Relaxed structures: HfZrGe2O8

One point defect at a time was put into HfZrGe2O8: O vacancy (site 1 of 2); Ge vacancy (site 1 of 2); H interstitial. The perfect cell has 24 atoms. Its lattice was held, and the atoms relaxed.

A neutral H interstitial in HfZrGe2O8 (I-4), 24-atom cell, relaxed in PBE (VASP):
25
Lattice="-2.4503 -2.4503 5.3219 2.4503 2.4503 5.3219 -4.9007 4.9007 0" pbc="T T T"
O -3.336 4.03 0.757
O -1.395 0.79 0.942
Ge 0.04 2.351 2.629
Zr -2.432 4.784 2.732
O -4.056 3.661 3.478
O -0.844 1.104 3.561
O -1.541 -1.125 4.393
O -3.323 1.027 4.445
O -3.313 5.817 4.426
O -1.583 3.646 4.461
Ge 2.348 2.422 5.205
Ge -2.45 2.33 5.316
Hf 0.022 4.708 5.316
Hf -4.915 4.858 5.289
H -5.109 2.237 5.713
O -3.826 3.189 6.105
O -1.155 1.497 6.223
O -1.107 -0.968 7.102
O -3.708 0.775 7.106
O -1.176 4.015 7.051
O -3.77 5.666 7.073
Zr 0.025 2.394 7.99
Ge -2.489 4.804 7.969
O -3.283 3.456 8.833
O -1.532 1.141 8.931
